Relaxed structures: AuZn

Biaxial strain was applied to AuZn in the (001) plane. Positive strain is tensile. The atoms and the rest of the lattice relaxed, so that the only stress is the imposed one.

AuZn (Pm-3m), -2% biaxial strain in the (001) plane, relaxed in PBE (GPAW):
{"group": "P4/mmm", "cell": {"a": 3.125, "c": 3.308}, "sites": [["Au", "1a", 0, 0, 0], ["Zn", "1d", 0.5, 0.5, 0.5]]}

AuZn (Pm-3m), -2% biaxial strain in the (001) plane, relaxed in PBEsol (VASP):
{"group": "P4/mmm", "cell": {"a": 3.067, "c": 3.251}, "sites": [["Au", "1a", 0, 0, 0], ["Zn", "1d", 0.5, 0.5, 0.5]]}

AuZn (Pm-3m), -2% biaxial strain in the (001) plane, relaxed in AM05 (SIESTA):
{"group": "P4/mmm", "cell": {"a": 3.068, "c": 3.249}, "sites": [["Au", "1a", 0, 0, 0], ["Zn", "1d", 0.5, 0.5, 0.5]]}

AuZn (Pm-3m), -1% biaxial strain in the (001) plane, relaxed in PBE (GPAW):
{"group": "P4/mmm", "cell": {"a": 3.157, "c": 3.254}, "sites": [["Au", "1a", 0, 0, 0], ["Zn", "1d", 0.5, 0.5, 0.5]]}

AuZn (Pm-3m), -1% biaxial strain in the (001) plane, relaxed in PBEsol (VASP):
{"group": "P4/mmm", "cell": {"a": 3.098, "c": 3.196}, "sites": [["Au", "1a", 0, 0, 0], ["Zn", "1d", 0.5, 0.5, 0.5]]}

AuZn (Pm-3m), -1% biaxial strain in the (001) plane, relaxed in AM05 (SIESTA):
{"group": "P4/mmm", "cell": {"a": 3.1, "c": 3.191}, "sites": [["Au", "1a", 0, 0, 0], ["Zn", "1d", 0.5, 0.5, 0.5]]}

AuZn (Pm-3m), +1% biaxial strain in the (001) plane, relaxed in PBE (GPAW):
{"group": "P4/mmm", "cell": {"a": 3.221, "c": 3.124}, "sites": [["Au", "1a", 0, 0, 0], ["Zn", "1d", 0.5, 0.5, 0.5]]}

AuZn (Pm-3m), +1% biaxial strain in the (001) plane, relaxed in PBEsol (VASP):
{"group": "P4/mmm", "cell": {"a": 3.161, "c": 3.067}, "sites": [["Au", "1a", 0, 0, 0], ["Zn", "1d", 0.5, 0.5, 0.5]]}

AuZn (Pm-3m), +1% biaxial strain in the (001) plane, relaxed in AM05 (SIESTA):
{"group": "P4/mmm", "cell": {"a": 3.162, "c": 3.075}, "sites": [["Au", "1a", 0, 0, 0], ["Zn", "1d", 0.5, 0.5, 0.5]]}

AuZn (Pm-3m), +2% biaxial strain in the (001) plane, relaxed in PBE (GPAW):
{"group": "P4/mmm", "cell": {"a": 3.253, "c": 3.074}, "sites": [["Au", "1a", 0, 0, 0], ["Zn", "1d", 0.5, 0.5, 0.5]]}

AuZn (Pm-3m), +2% biaxial strain in the (001) plane, relaxed in PBEsol (VASP):
{"group": "P4/mmm", "cell": {"a": 3.192, "c": 3.014}, "sites": [["Au", "1a", 0, 0, 0], ["Zn", "1d", 0.5, 0.5, 0.5]]}

AuZn (Pm-3m), +2% biaxial strain in the (001) plane, relaxed in r2SCAN (GPAW):
{"group": "P4/mmm", "cell": {"a": 3.221, "c": 3.044}, "sites": [["Au", "1a", 0, 0, 0], ["Zn", "1d", 0.5, 0.5, 0.5]]}

AuZn (Pm-3m), +2% biaxial strain in the (001) plane, relaxed in AM05 (SIESTA):
{"group": "P4/mmm", "cell": {"a": 3.194, "c": 3.028}, "sites": [["Au", "1a", 0, 0, 0], ["Zn", "1d", 0.5, 0.5, 0.5]]}

AuZn (Pm-3m), +2% biaxial strain in the (001) plane, other dimensions held, relaxed in PBE (GPAW):
{"group": "P4/mmm", "cell": {"a": 3.253, "c": 3.189}, "sites": [["Au", "1a", 0, 0, 0], ["Zn", "1d", 0.5, 0.5, 0.5]]}

AuZn (Pm-3m), +2% biaxial strain in the (001) plane, other dimensions held, relaxed in PBEsol (VASP):
{"group": "P4/mmm", "cell": {"a": 3.192, "c": 3.13}, "sites": [["Au", "1a", 0, 0, 0], ["Zn", "1d", 0.5, 0.5, 0.5]]}

AuZn (Pm-3m), +2% biaxial strain in the (001) plane, other dimensions held, relaxed in AM05 (SIESTA):
{"group": "P4/mmm", "cell": {"a": 3.194, "c": 3.131}, "sites": [["Au", "1a", 0, 0, 0], ["Zn", "1d", 0.5, 0.5, 0.5]]}
